Relaxed structures: Si7C4Ge3

A uniaxial stress strained Si7C4Ge3 along [001]. Positive strain is tensile. Indices refer to the conventional cell of the ordered crystal (Cm). The atoms and the rest of the lattice relaxed, so that the only stress is the imposed one.

Si7C4Ge3 (Cm), relaxed in PBE+D3 (CP2K):
{"group": "Cm", "cell": {"a": 25.086, "b": 3.325, "c": 4.856, "beta": 100.99}, "sites": [["C", "2a", 0.0881, 0.5, 0.5944], ["C", "2a", 0.1441, 0, 0.1532], ["C", "2a", 0.206, 0.5, 0.7125], ["C", "2a", 0.347, 0.5, 0.8427], ["Ge", "2a", 0.0054, 0, 0.0235], ["Ge", "2a", 0.2792, 0, 0.285], ["Ge", "2a", 0.4305, 0, 0.4425], ["Si", "2a", 0.02, 0.5, 0.7081], ["Si", "2a", 0.087, 0, 0.3716], ["Si", "2a", 0.1464, 0.5, 0.9218], ["Si", "2a", 0.2016, 0, 0.486], ["Si", "2a", 0.2771, 0.5, 0.9523], ["Si", "2a", 0.3538, 0, 0.6504], ["Si", "2a", 0.4138, 0.5, 0.1062]]}

Si7C4Ge3 (Cm), -1.5% uniaxial strain along [001], relaxed in PBE (GPAW):
{"group": "Cm", "cell": {"a": 25.25, "b": 3.378, "c": 4.802, "beta": 100.81}, "sites": [["C", "2a", 0.0881, 0.5, 0.5935], ["C", "2a", 0.144, 0, 0.1521], ["C", "2a", 0.2061, 0.5, 0.7119], ["C", "2a", 0.347, 0.5, 0.8422], ["Ge", "2a", 0.005, 0, 0.0226], ["Ge", "2a", 0.2792, 0, 0.2837], ["Ge", "2a", 0.4309, 0, 0.4431], ["Si", "2a", 0.0201, 0.5, 0.7108], ["Si", "2a", 0.0867, 0, 0.3703], ["Si", "2a", 0.1464, 0.5, 0.9216], ["Si", "2a", 0.2017, 0, 0.4849], ["Si", "2a", 0.2772, 0.5, 0.9553], ["Si", "2a", 0.3538, 0, 0.6501], ["Si", "2a", 0.4137, 0.5, 0.1079]]}

Si7C4Ge3 (Cm), -1.5% uniaxial strain along [001], relaxed in PBE+D3 (CP2K):
{"group": "Cm", "cell": {"a": 25.176, "b": 3.344, "c": 4.784, "beta": 100.8}, "sites": [["C", "2a", 0.0882, 0.5, 0.594], ["C", "2a", 0.1441, 0, 0.1524], ["C", "2a", 0.206, 0.5, 0.7121], ["C", "2a", 0.3469, 0.5, 0.8427], ["Ge", "2a", 0.0053, 0, 0.0241], ["Ge", "2a", 0.2791, 0, 0.2848], ["Ge", "2a", 0.4308, 0, 0.4438], ["Si", "2a", 0.0203, 0.5, 0.7092], ["Si", "2a", 0.087, 0, 0.3707], ["Si", "2a", 0.1464, 0.5, 0.9218], ["Si", "2a", 0.2015, 0, 0.485], ["Si", "2a", 0.277, 0.5, 0.9531], ["Si", "2a", 0.3538, 0, 0.6498], ["Si", "2a", 0.4136, 0.5, 0.1065]]}

Si7C4Ge3 (Cm), +1.5% uniaxial strain along [001], relaxed in PBE (GPAW):
{"group": "Cm", "cell": {"a": 25.081, "b": 3.336, "c": 4.948, "beta": 101.2}, "sites": [["C", "2a", 0.1528, 0, 0.1576], ["C", "2a", 0.2938, 0, 0.2873], ["C", "2a", 0.3561, 0.5, 0.8463], ["C", "2a", 0.4121, 0, 0.4058], ["Ge", "2a", 0.0697, 0.5, 0.5592], ["Ge", "2a", 0.2206, 0.5, 0.7155], ["Ge", "2a", 0.4947, 0.5, 0.9784], ["Si", "2a", 0.086, 0, 0.8929], ["Si", "2a", 0.1461, 0.5, 0.3491], ["Si", "2a", 0.2226, 0, 0.0471], ["Si", "2a", 0.2982, 0.5, 0.5131], ["Si", "2a", 0.3537, 0, 0.0783], ["Si", "2a", 0.4133, 0.5, 0.6279], ["Si", "2a", 0.4804, 0, 0.2916]]}

Si7C4Ge3 (Cm), +1.5% uniaxial strain along [001], relaxed in PBE+D3 (CP2K):
{"group": "Cm", "cell": {"a": 24.979, "b": 3.313, "c": 4.929, "beta": 101.21}, "sites": [["C", "2a", 0.088, 0.5, 0.5945], ["C", "2a", 0.144, 0, 0.1539], ["C", "2a", 0.2061, 0.5, 0.7129], ["C", "2a", 0.3471, 0.5, 0.8425], ["Ge", "2a", 0.0055, 0, 0.0221], ["Ge", "2a", 0.2794, 0, 0.2847], ["Ge", "2a", 0.4302, 0, 0.4407], ["Si", "2a", 0.0198, 0.5, 0.7076], ["Si", "2a", 0.0869, 0, 0.3722], ["Si", "2a", 0.1463, 0.5, 0.922], ["Si", "2a", 0.2018, 0, 0.4868], ["Si", "2a", 0.2773, 0.5, 0.9528], ["Si", "2a", 0.3539, 0, 0.651], ["Si", "2a", 0.4138, 0.5, 0.1064]]}

Si7C4Ge3 (Cm), +3% uniaxial strain along [001], relaxed in PBE (GPAW):
{"group": "Cm", "cell": {"a": 24.986, "b": 3.325, "c": 5.021, "beta": 101.41}, "sites": [["C", "2a", 0.0878, 0.5, 0.5943], ["C", "2a", 0.1439, 0, 0.1544], ["C", "2a", 0.2063, 0.5, 0.7131], ["C", "2a", 0.3473, 0.5, 0.8423], ["Ge", "2a", 0.0054, 0, 0.0203], ["Ge", "2a", 0.2796, 0, 0.2842], ["Ge", "2a", 0.43, 0, 0.4392], ["Si", "2a", 0.0194, 0.5, 0.7079], ["Si", "2a", 0.0866, 0, 0.3723], ["Si", "2a", 0.1463, 0.5, 0.9221], ["Si", "2a", 0.202, 0, 0.4873], ["Si", "2a", 0.2775, 0.5, 0.9539], ["Si", "2a", 0.354, 0, 0.6513], ["Si", "2a", 0.4141, 0.5, 0.1074]]}

Si7C4Ge3 (Cm), +3% uniaxial strain along [001], relaxed in PBE+D3 (CP2K):
{"group": "Cm", "cell": {"a": 24.88, "b": 3.304, "c": 5.002, "beta": 101.42}, "sites": [["C", "2a", 0.0879, 0.5, 0.5946], ["C", "2a", 0.1439, 0, 0.1545], ["C", "2a", 0.2063, 0.5, 0.7133], ["C", "2a", 0.3472, 0.5, 0.8424], ["Ge", "2a", 0.0055, 0, 0.0205], ["Ge", "2a", 0.2796, 0, 0.2843], ["Ge", "2a", 0.4299, 0, 0.439], ["Si", "2a", 0.0195, 0.5, 0.7073], ["Si", "2a", 0.0867, 0, 0.3726], ["Si", "2a", 0.1463, 0.5, 0.9224], ["Si", "2a", 0.202, 0, 0.4872], ["Si", "2a", 0.2774, 0.5, 0.9538], ["Si", "2a", 0.3539, 0, 0.6515], ["Si", "2a", 0.4139, 0.5, 0.1066]]}

Si7C4Ge3 (Cm), +3% uniaxial strain along [001], other dimensions held, relaxed in PBE (GPAW):
{"group": "Cm", "cell": {"a": 25.186, "b": 3.358, "c": 5.021, "beta": 101.32}, "sites": [["C", "2a", 0.0877, 0.5, 0.5944], ["C", "2a", 0.1439, 0, 0.155], ["C", "2a", 0.2064, 0.5, 0.7134], ["C", "2a", 0.3474, 0.5, 0.8426], ["Ge", "2a", 0.0054, 0, 0.0189], ["Ge", "2a", 0.2795, 0, 0.284], ["Ge", "2a", 0.43, 0, 0.4384], ["Si", "2a", 0.0193, 0.5, 0.7088], ["Si", "2a", 0.0866, 0, 0.3721], ["Si", "2a", 0.1462, 0.5, 0.9212], ["Si", "2a", 0.202, 0, 0.4871], ["Si", "2a", 0.2776, 0.5, 0.9548], ["Si", "2a", 0.3539, 0, 0.6512], ["Si", "2a", 0.4141, 0.5, 0.1082]]}

Si7C4Ge3 (Cm), +3% uniaxial strain along [001], other dimensions held, relaxed in PBE+D3 (CP2K):
{"group": "Cm", "cell": {"a": 25.117, "b": 3.324, "c": 5.002, "beta": 101.31}, "sites": [["C", "2a", 0.0878, 0.5, 0.5949], ["C", "2a", 0.144, 0, 0.1552], ["C", "2a", 0.2063, 0.5, 0.7135], ["C", "2a", 0.3472, 0.5, 0.8429], ["Ge", "2a", 0.0056, 0, 0.0203], ["Ge", "2a", 0.2794, 0, 0.2845], ["Ge", "2a", 0.4298, 0, 0.439], ["Si", "2a", 0.0195, 0.5, 0.7073], ["Si", "2a", 0.0868, 0, 0.3723], ["Si", "2a", 0.1463, 0.5, 0.9218], ["Si", "2a", 0.2019, 0, 0.4869], ["Si", "2a", 0.2774, 0.5, 0.9539], ["Si", "2a", 0.3538, 0, 0.651], ["Si", "2a", 0.414, 0.5, 0.1066]]}
